Relaxed structures: ScGe2SbTe5

One point defect at a time was put into ScGe2SbTe5: Sb-on-Ge antisite (site 1 of 2); Te vacancy (next to 3 Sb). The perfect cell has 36 atoms. Its lattice was held, and the atoms relaxed.

A neutral Sb-on-Ge antisite (site 1 of 2) in ScGe2SbTe5 (P3m1), 36-atom cell, relaxed in rev-vdW-DF2 (VASP):
{"group": "P3m1", "cell": {"a": 8.429, "c": 17.063}, "sites": [["Ge", "1c", "2/3", "1/3", 0.1085], ["Ge", "3d", 0.1684, 0.3367, 0.1014], ["Ge", "3d", 0.5007, 0.0014, 0.8956], ["Sb", "1a", 0, 0, 0.8999], ["Sb", "1b", "1/3", "2/3", 0.6716], ["Sb", "3d", 0.3341, 0.167, 0.6729], ["Sc", "1b", "1/3", "2/3", 0.3205], ["Sc", "3d", 0.3314, 0.1657, 0.3186], ["Te", "1a", 0, 0, 0.2139], ["Te", "1a", 0, 0, 0.5743], ["Te", "1b", "1/3", "2/3", 0.0069], ["Te", "1c", "2/3", "1/3", 0.4078], ["Te", "1c", "2/3", "1/3", 0.803], ["Te", "3d", 0.0025, 0.5012, 0.2151], ["Te", "3d", 0.1664, 0.3327, 0.4107], ["Te", "3d", 0.1714, 0.3428, 0.8005], ["Te", "3d", 0.341, 0.1705, 0.0098], ["Te", "3d", 0.5023, 0.0046, 0.5733]]}

A neutral Te vacancy (next to 3 Sb) in ScGe2SbTe5 (P3m1), 36-atom cell, relaxed in rev-vdW-DF2 (VASP):
{"group": "P3m1", "cell": {"a": 8.429, "c": 17.063}, "sites": [["Ge", "1a", 0, 0, 0.8961], ["Ge", "1c", "2/3", "1/3", 0.1002], ["Ge", "3d", 0.1687, 0.3374, 0.1027], ["Ge", "3d", 0.5036, 0.0072, 0.8959], ["Sb", "1b", "1/3", "2/3", 0.6747], ["Sb", "3d", 0.3104, 0.1552, 0.6726], ["Sc", "1b", "1/3", "2/3", 0.3192], ["Sc", "3d", 0.3306, 0.1653, 0.3195], ["Te", "1a", 0, 0, 0.2142], ["Te", "1b", "1/3", "2/3", 0.0069], ["Te", "1c", "2/3", "1/3", 0.4085], ["Te", "1c", "2/3", "1/3", 0.7946], ["Te", "3d", 0.167, 0.3339, 0.4103], ["Te", "3d", 0.1671, 0.3341, 0.8039], ["Te", "3d", 0.3339, 0.167, 0.0066], ["Te", "3d", 0.5004, 0.0009, 0.2132], ["Te", "3d", 0.5022, 0.0044, 0.5786]]}
